Trigonal Zn5HgTe6 from first principles

This crystal was built from Cd5HgTe6 (P3m1; itself made from CdTe by substitution) by replacing Cd by Zn.

Method
VASP relaxed the cell in PBE, with PBE PAW potentials (Zn, Te, Hg), a 500 eV cutoff, Gaussian smearing of 0.02 eV. That geometry also served for the hybrid PBE0@PBE (GPAW). A copy was also relaxed with the machine-learned potential MACE-MPA-0.

Computing times, on virtual CPUs of a shared server
Method | k-points | One run
PBE (VASP) | 7×7×1 | not given
PBE0@PBE (GPAW) | 4×4×1 | 2.5 min on 4 CPUs
MACE-MPA-0 | n/a | under 1 s on 1 CPU
One run is the wall time to compute the 12-atom cell from scratch, at fixed geometry with those k-points, plus any analysis of its bands, orbitals and charges, which differs between methods.

Spin-orbit coupling is left out of the properties listed below, though the crystal holds Hg and Te.

Properties
Property | Method and value
Band gap (eV) | PBE gives 0.36, PBE0@PBE gives 1.78
Formation energy (eV/atom) | PBE gives −0.394, MACE-MPA-0 gives −0.435
Volume per atom (Å³) | PBE gives 30.71, MACE-MPA-0 gives 30.99
Bulk modulus (GPa) | MACE-MPA-0 gives 45
Harmonic-mean electron mass (m_e) | PBE gives 0.051
Harmonic-mean hole mass (m_e) | PBE gives 0.17

In PBE the gap is direct; the valence edge is mainly Te p; the conduction edge is mainly Zn s and Te s.

Stability
At 0 K, MACE-MPA-0 finds no imaginary vibration in a supercell of 48 atoms.

Structure
Trigonal, P3m1 (No. 156), with a = 4.412 Å, c = 21.858 Å
Zn 1c (2/3, 1/3, 0.9966), 1b (1/3, 2/3, 0.1595), 1b (1/3, 2/3, 0.5066), 1c (2/3, 1/3, 0.6702), 1b (1/3, 2/3, 0.8334)
Te 1c (2/3, 1/3, 0.1195), 1b (1/3, 2/3, 0.2820), 1c (2/3, 1/3, 0.4667), 1b (1/3, 2/3, 0.6296), 1c (2/3, 1/3, 0.7930), 1b (1/3, 2/3, 0.9562)
Hg 1c (2/3, 1/3, 0.3368)

Zn has 4 Te at 2.68 to 2.70 Å; Hg has 4 Te at 2.82 to 2.84 Å.